Relaxed structures: HfO2

One point defect at a time was put into HfO2: O vacancy (3-fold site); H interstitial. The perfect cell has 24 atoms. Its lattice was held, and the atoms relaxed.

A neutral H interstitial in HfO2 (Pca21), 24-atom cell, relaxed in PBEsol:
25
Lattice="0 5.0173 5.0415 0 -5.0173 5.0415 5.2282 -5.0173 0" pbc="T T T"
O 4.531 -5.382 1.889
O 1.237 -2.264 2.443
O 3.868 -2.752 2.465
Hf 5.06 -6.387 3.69
Hf 2.367 -3.541 3.705
Hf 5.008 -1.35 3.719
Hf 2.404 1.332 3.708
H 2.419 -5.965 4.02
O 3.176 -5.409 4.35
O 0.67 -4.637 4.391
O 3.268 -0.361 4.413
O 0.603 0.38 4.404
O 3.956 -7.701 4.984
O 3.933 -2.756 4.978
O 1.328 -2.23 4.972
O 1.368 2.779 4.958
Hf 0.172 -3.678 6.225
Hf 2.783 -1.338 6.244
Hf 0.164 1.33 6.227
Hf 2.789 -6.407 6.328
O 4.512 -5.381 6.912
O 1.909 -4.666 6.94
O 1.909 0.373 6.956
O 3.85 -2.733 7.505
O 1.24 -2.272 7.496
